Relaxed structures: SrAl2Se4

In SrAl2Se4, every Se atom was replaced by S or Te. Each began in the structure of SrAl2Se4, and the atoms and the lattice relaxed within its symmetry.

SrAl2Se4 (Cccm), relaxed in r2SCAN:
{"group": "Cccm", "cell": {"a": 6.222, "b": 11.031, "c": 11.062}, "sites": [["Al", "8l", 0.001, 0.2592, 0.5], ["Se", "8k", 0.25, 0.25, 0.3345], ["Se", "8l", 0.2356, 0.085, 0], ["Sr", "4a", 0, 0, 0.25]]}

SrAl2Se4 (Cccm), relaxed in PBEsol:
{"group": "Cccm", "cell": {"a": 6.188, "b": 10.826, "c": 10.872}, "sites": [["Al", "8l", 0.0012, 0.2596, 0.5], ["Se", "8k", 0.25, 0.25, 0.3302], ["Se", "8l", 0.2351, 0.0806, 0], ["Sr", "4a", 0, 0, 0.25]]}

SrAl2Se4 (Cccm), relaxed in r2SCAN+D3(BJ)-ATM:
{"group": "Cccm", "cell": {"a": 6.199, "b": 10.938, "c": 10.974}, "sites": [["Al", "8l", 0.001, 0.2591, 0.5], ["Se", "8k", 0.25, 0.25, 0.3333], ["Se", "8l", 0.2365, 0.0836, 0], ["Sr", "4a", 0, 0, 0.25]]}

SrAl2S4 (Cccm), relaxed in r2SCAN+D3(BJ)-ATM:
{"group": "Cccm", "cell": {"a": 5.918, "b": 10.47, "c": 10.509}, "sites": [["Al", "8l", 0.001, 0.2607, 0.5], ["S", "8k", 0.25, 0.25, 0.3375], ["S", "8l", 0.2343, 0.0878, 0], ["Sr", "4a", 0, 0, 0.25]]}

SrAl2Te4 (Cccm), relaxed in PBEsol:
{"group": "Cccm", "cell": {"a": 6.678, "b": 11.584, "c": 11.627}, "sites": [["Al", "8l", 0.0012, 0.2574, 0.5], ["Sr", "4a", 0, 0, 0.25], ["Te", "8k", 0.25, 0.25, 0.3242], ["Te", "8l", 0.2383, 0.0745, 0]]}

SrAl2Te4 (Cccm), relaxed in r2SCAN+D3(BJ)-ATM:
{"group": "Cccm", "cell": {"a": 6.723, "b": 11.746, "c": 11.783}, "sites": [["Al", "8l", 0.0011, 0.2572, 0.5], ["Sr", "4a", 0, 0, 0.25], ["Te", "8k", 0.25, 0.25, 0.3281], ["Te", "8l", 0.2388, 0.0784, 0]]}

SrAl2S4 (Cccm), held on the lattice of SrAl2Se4, relaxed in r2SCAN:
{"group": "Cccm", "cell": {"a": 6.222, "b": 11.031, "c": 11.062}, "sites": [["Al", "8l", 0.0009, 0.2607, 0.5], ["S", "8k", 0.25, 0.25, 0.3471], ["S", "8l", 0.2302, 0.0976, 0], ["Sr", "4a", 0, 0, 0.25]]}

SrAl2S4 (Cccm), held on the lattice of SrAl2Se4, relaxed in PBEsol:
{"group": "Cccm", "cell": {"a": 6.188, "b": 10.826, "c": 10.872}, "sites": [["Al", "8l", 0.001, 0.2617, 0.5], ["S", "8k", 0.25, 0.25, 0.3434], ["S", "8l", 0.2285, 0.094, 0], ["Sr", "4a", 0, 0, 0.25]]}

SrAl2S4 (Cccm), held on the lattice of SrAl2Se4, relaxed in r2SCAN+D3(BJ)-ATM:
{"group": "Cccm", "cell": {"a": 6.199, "b": 10.936, "c": 10.975}, "sites": [["Al", "8l", 0.0009, 0.2609, 0.5], ["S", "8k", 0.25, 0.25, 0.3458], ["S", "8l", 0.2305, 0.0962, 0], ["Sr", "4a", 0, 0, 0.25]]}
